Relaxed structures: W2TiMoS8

In W2TiMoS8, a fraction x of the Ti atoms was replaced by Zr. Every composition used one cell of 24 atoms with 2 of these sites, and the atoms and the lattice relaxed.

W4ZrTiMo2S16 (Amm2), relaxed in rev-vdW-DF2 (Quantum ESPRESSO):
{"group": "Amm2", "cell": {"a": 12.247, "b": 6.447, "c": 11.259}, "sites": [["Mo", "2a", 0, 0, 0.1657], ["Mo", "2a", 0, 0, 0.6657], ["S", "4c", 0.1264, 0, 0.8329], ["S", "4c", 0.1264, 0, 0.333], ["S", "4c", 0.3717, 0, 0.1605], ["S", "4c", 0.3767, 0, 0.6657], ["S", "8f", 0.1266, 0.2499, 0.5824], ["S", "8f", 0.3677, 0.2406, 0.9199], ["Ti", "2b", 0.5, 0, 0.843], ["W", "4d", 0, 0.25, 0.9169], ["W", "4e", 0.5, 0.247, 0.0795], ["Zr", "2b", 0.5, 0, 0.3393]]}

W2ZrMoS8 (Pmm2), relaxed in r2SCAN+rVV10 (VASP):
{"group": "Pmm2", "cell": {"a": 3.251, "b": 12.338, "c": 5.695}, "sites": [["Mo", "1a", 0, 0, 0.6684], ["S", "2g", 0, 0.1236, 0.3333], ["S", "2g", 0, 0.3755, 0.6801], ["S", "2h", 0.5, 0.1239, 0.8352], ["S", "2h", 0.5, 0.3663, 0.1541], ["W", "1c", 0.5, 0, 0.1656], ["W", "1d", 0.5, 0.5, 0.8434], ["Zr", "1b", 0, 0.5, 0.3174]]}
